Relaxed structures: Ga2Al2B3As7

Biaxial strain was applied to Ga2Al2B3As7 in the (0001) plane. Positive strain is tensile. Indices refer to the conventional cell of the ordered crystal (R3m). The atoms and the rest of the lattice relaxed, so that the only stress is the imposed one.

Ga2Al2B3As7 (R3m), relaxed in HSE06 (VASP):
{"group": "R3m", "cell": {"a": 3.734, "c": 65.175}, "sites": [["Al", "3a", 0, 0, 0.1493], ["Al", "3a", 0, 0, 0.9933], ["As", "3a", 0, 0, 0.1119], ["As", "3a", 0, 0, 0.2473], ["As", "3a", 0, 0, 0.3932], ["As", "3a", 0, 0, 0.5391], ["As", "3a", 0, 0, 0.6747], ["As", "3a", 0, 0, 0.8308], ["As", "3a", 0, 0, 0.9554], ["B", "3a", 0, 0, 0.279], ["B", "3a", 0, 0, 0.5708], ["B", "3a", 0, 0, 0.8627], ["Ga", "3a", 0, 0, 0.4305], ["Ga", "3a", 0, 0, 0.7119]]}

Ga2Al2B3As7 (R3m), -1.5% biaxial strain in the (0001) plane, relaxed in HSE06 (VASP):
{"group": "R3m", "cell": {"a": 3.677, "c": 65.551}, "sites": [["Al", "3a", 0, 0, 0.1493], ["Al", "3a", 0, 0, 0.9929], ["As", "3a", 0, 0, 0.1122], ["As", "3a", 0, 0, 0.2473], ["As", "3a", 0, 0, 0.3934], ["As", "3a", 0, 0, 0.5393], ["As", "3a", 0, 0, 0.6748], ["As", "3a", 0, 0, 0.8312], ["As", "3a", 0, 0, 0.9553], ["B", "3a", 0, 0, 0.2788], ["B", "3a", 0, 0, 0.5708], ["B", "3a", 0, 0, 0.8628], ["Ga", "3a", 0, 0, 0.4303], ["Ga", "3a", 0, 0, 0.7117]]}

Ga2Al2B3As7 (R3m), -1.5% biaxial strain in the (0001) plane, relaxed in PBEsol (VASP):
{"group": "R3m", "cell": {"a": 3.675, "c": 65.656}, "sites": [["Al", "3a", 0, 0, 0.1492], ["Al", "3a", 0, 0, 0.9928], ["As", "3a", 0, 0, 0.1121], ["As", "3a", 0, 0, 0.2472], ["As", "3a", 0, 0, 0.3934], ["As", "3a", 0, 0, 0.5393], ["As", "3a", 0, 0, 0.6749], ["As", "3a", 0, 0, 0.8313], ["As", "3a", 0, 0, 0.9552], ["B", "3a", 0, 0, 0.2788], ["B", "3a", 0, 0, 0.5709], ["B", "3a", 0, 0, 0.8629], ["Ga", "3a", 0, 0, 0.4302], ["Ga", "3a", 0, 0, 0.7117]]}

Ga2Al2B3As7 (R3m), -1.5% biaxial strain in the (0001) plane, relaxed in r2SCAN (VASP):
{"group": "R3m", "cell": {"a": 3.69, "c": 65.537}, "sites": [["Al", "3a", 0, 0, 0.1491], ["Al", "3a", 0, 0, 0.9932], ["As", "3a", 0, 0, 0.112], ["As", "3a", 0, 0, 0.2474], ["As", "3a", 0, 0, 0.3934], ["As", "3a", 0, 0, 0.5392], ["As", "3a", 0, 0, 0.6749], ["As", "3a", 0, 0, 0.8309], ["As", "3a", 0, 0, 0.9556], ["B", "3a", 0, 0, 0.2789], ["B", "3a", 0, 0, 0.5708], ["B", "3a", 0, 0, 0.8626], ["Ga", "3a", 0, 0, 0.4303], ["Ga", "3a", 0, 0, 0.7118]]}

Ga2Al2B3As7 (R3m), +1.5% biaxial strain in the (0001) plane, relaxed in HSE06 (VASP):
{"group": "R3m", "cell": {"a": 3.789, "c": 64.814}, "sites": [["Al", "3a", 0, 0, 0.1494], ["Al", "3a", 0, 0, 0.9936], ["As", "3a", 0, 0, 0.1117], ["As", "3a", 0, 0, 0.2473], ["As", "3a", 0, 0, 0.3931], ["As", "3a", 0, 0, 0.539], ["As", "3a", 0, 0, 0.6746], ["As", "3a", 0, 0, 0.8305], ["As", "3a", 0, 0, 0.9556], ["B", "3a", 0, 0, 0.2791], ["B", "3a", 0, 0, 0.5709], ["B", "3a", 0, 0, 0.8625], ["Ga", "3a", 0, 0, 0.4306], ["Ga", "3a", 0, 0, 0.7122]]}

Ga2Al2B3As7 (R3m), +1.5% biaxial strain in the (0001) plane, relaxed in PBEsol (VASP):
{"group": "R3m", "cell": {"a": 3.787, "c": 64.854}, "sites": [["Al", "3a", 0, 0, 0.1493], ["Al", "3a", 0, 0, 0.9935], ["As", "3a", 0, 0, 0.1116], ["As", "3a", 0, 0, 0.2473], ["As", "3a", 0, 0, 0.3931], ["As", "3a", 0, 0, 0.5391], ["As", "3a", 0, 0, 0.6747], ["As", "3a", 0, 0, 0.8306], ["As", "3a", 0, 0, 0.9554], ["B", "3a", 0, 0, 0.2791], ["B", "3a", 0, 0, 0.571], ["B", "3a", 0, 0, 0.8627], ["Ga", "3a", 0, 0, 0.4305], ["Ga", "3a", 0, 0, 0.7121]]}

Ga2Al2B3As7 (R3m), +1.5% biaxial strain in the (0001) plane, relaxed in r2SCAN (VASP):
{"group": "R3m", "cell": {"a": 3.802, "c": 64.802}, "sites": [["Al", "3a", 0, 0, 0.0061], ["Al", "3a", 0, 0, 0.8508], ["As", "3a", 0, 0, 0.0442], ["As", "3a", 0, 0, 0.1698], ["As", "3a", 0, 0, 0.3253], ["As", "3a", 0, 0, 0.461], ["As", "3a", 0, 0, 0.607], ["As", "3a", 0, 0, 0.7526], ["As", "3a", 0, 0, 0.8885], ["B", "3a", 0, 0, 0.1377], ["B", "3a", 0, 0, 0.4291], ["B", "3a", 0, 0, 0.7208], ["Ga", "3a", 0, 0, 0.2877], ["Ga", "3a", 0, 0, 0.5695]]}

Ga2Al2B3As7 (R3m), +3% biaxial strain in the (0001) plane, relaxed in HSE06 (VASP):
{"group": "R3m", "cell": {"a": 3.845, "c": 64.461}, "sites": [["Al", "3a", 0, 0, 0.1494], ["Al", "3a", 0, 0, 0.9939], ["As", "3a", 0, 0, 0.1115], ["As", "3a", 0, 0, 0.2473], ["As", "3a", 0, 0, 0.3929], ["As", "3a", 0, 0, 0.5389], ["As", "3a", 0, 0, 0.6745], ["As", "3a", 0, 0, 0.8301], ["As", "3a", 0, 0, 0.9557], ["B", "3a", 0, 0, 0.2793], ["B", "3a", 0, 0, 0.5709], ["B", "3a", 0, 0, 0.8624], ["Ga", "3a", 0, 0, 0.4308], ["Ga", "3a", 0, 0, 0.7124]]}

Ga2Al2B3As7 (R3m), +3% biaxial strain in the (0001) plane, relaxed in PBEsol (VASP):
{"group": "R3m", "cell": {"a": 3.843, "c": 64.464}, "sites": [["Al", "3a", 0, 0, 0.1494], ["Al", "3a", 0, 0, 0.9938], ["As", "3a", 0, 0, 0.1114], ["As", "3a", 0, 0, 0.2472], ["As", "3a", 0, 0, 0.3929], ["As", "3a", 0, 0, 0.539], ["As", "3a", 0, 0, 0.6746], ["As", "3a", 0, 0, 0.8303], ["As", "3a", 0, 0, 0.9555], ["B", "3a", 0, 0, 0.2793], ["B", "3a", 0, 0, 0.571], ["B", "3a", 0, 0, 0.8626], ["Ga", "3a", 0, 0, 0.4307], ["Ga", "3a", 0, 0, 0.7123]]}

Ga2Al2B3As7 (R3m), +3% biaxial strain in the (0001) plane, relaxed in r2SCAN (VASP):
{"group": "R3m", "cell": {"a": 3.858, "c": 64.447}, "sites": [["Al", "3a", 0, 0, 0.0058], ["Al", "3a", 0, 0, 0.8508], ["As", "3a", 0, 0, 0.0441], ["As", "3a", 0, 0, 0.1701], ["As", "3a", 0, 0, 0.3254], ["As", "3a", 0, 0, 0.4611], ["As", "3a", 0, 0, 0.6071], ["As", "3a", 0, 0, 0.7526], ["As", "3a", 0, 0, 0.8887], ["B", "3a", 0, 0, 0.1378], ["B", "3a", 0, 0, 0.4291], ["B", "3a", 0, 0, 0.7206], ["Ga", "3a", 0, 0, 0.2875], ["Ga", "3a", 0, 0, 0.5693]]}

Ga2Al2B3As7 (R3m), +3% biaxial strain in the (0001) plane, other dimensions held, relaxed in HSE06 (VASP):
{"group": "R3m", "cell": {"a": 3.845, "c": 65.165}, "sites": [["Al", "3a", 0, 0, 0.1494], ["Al", "3a", 0, 0, 0.9938], ["As", "3a", 0, 0, 0.1116], ["As", "3a", 0, 0, 0.2473], ["As", "3a", 0, 0, 0.393], ["As", "3a", 0, 0, 0.539], ["As", "3a", 0, 0, 0.6746], ["As", "3a", 0, 0, 0.8303], ["As", "3a", 0, 0, 0.9556], ["B", "3a", 0, 0, 0.2791], ["B", "3a", 0, 0, 0.5708], ["B", "3a", 0, 0, 0.8624], ["Ga", "3a", 0, 0, 0.4308], ["Ga", "3a", 0, 0, 0.7123]]}

Ga2Al2B3As7 (R3m), +3% biaxial strain in the (0001) plane, other dimensions held, relaxed in PBEsol (VASP):
{"group": "R3m", "cell": {"a": 3.843, "c": 65.249}, "sites": [["Al", "3a", 0, 0, 0.1494], ["Al", "3a", 0, 0, 0.9937], ["As", "3a", 0, 0, 0.1115], ["As", "3a", 0, 0, 0.2473], ["As", "3a", 0, 0, 0.393], ["As", "3a", 0, 0, 0.5391], ["As", "3a", 0, 0, 0.6746], ["As", "3a", 0, 0, 0.8305], ["As", "3a", 0, 0, 0.9555], ["B", "3a", 0, 0, 0.2791], ["B", "3a", 0, 0, 0.5709], ["B", "3a", 0, 0, 0.8626], ["Ga", "3a", 0, 0, 0.4306], ["Ga", "3a", 0, 0, 0.7123]]}

Ga2Al2B3As7 (R3m), +3% biaxial strain in the (0001) plane, other dimensions held, relaxed in r2SCAN (VASP):
{"group": "R3m", "cell": {"a": 3.858, "c": 65.167}, "sites": [["Al", "3a", 0, 0, 0.0059], ["Al", "3a", 0, 0, 0.8507], ["As", "3a", 0, 0, 0.0441], ["As", "3a", 0, 0, 0.17], ["As", "3a", 0, 0, 0.3253], ["As", "3a", 0, 0, 0.4611], ["As", "3a", 0, 0, 0.607], ["As", "3a", 0, 0, 0.7526], ["As", "3a", 0, 0, 0.8886], ["B", "3a", 0, 0, 0.1378], ["B", "3a", 0, 0, 0.4292], ["B", "3a", 0, 0, 0.7208], ["Ga", "3a", 0, 0, 0.2876], ["Ga", "3a", 0, 0, 0.5693]]}
